Relaxed structures: Mn2CoIn

In Mn2CoIn, every Co atom was replaced by Cu, Pd or Ir. Each began in the structure of Mn2CoIn, and the atoms and the lattice relaxed within its symmetry.

Mn2IrIn (F-43m), held on the lattice of Mn2CoIn, spin-polarized, relaxed in PBEsol (VASP):
{"group": "F-43m", "cell": {"a": 5.962}, "sites": [["In", "4d", 0.25, 0.25, 0.75], ["Ir", "4b", 0, 0, 0.5], ["Mn", "4a", 0, 0, 0], ["Mn", "4c", 0.25, 0.25, 0.25]]}
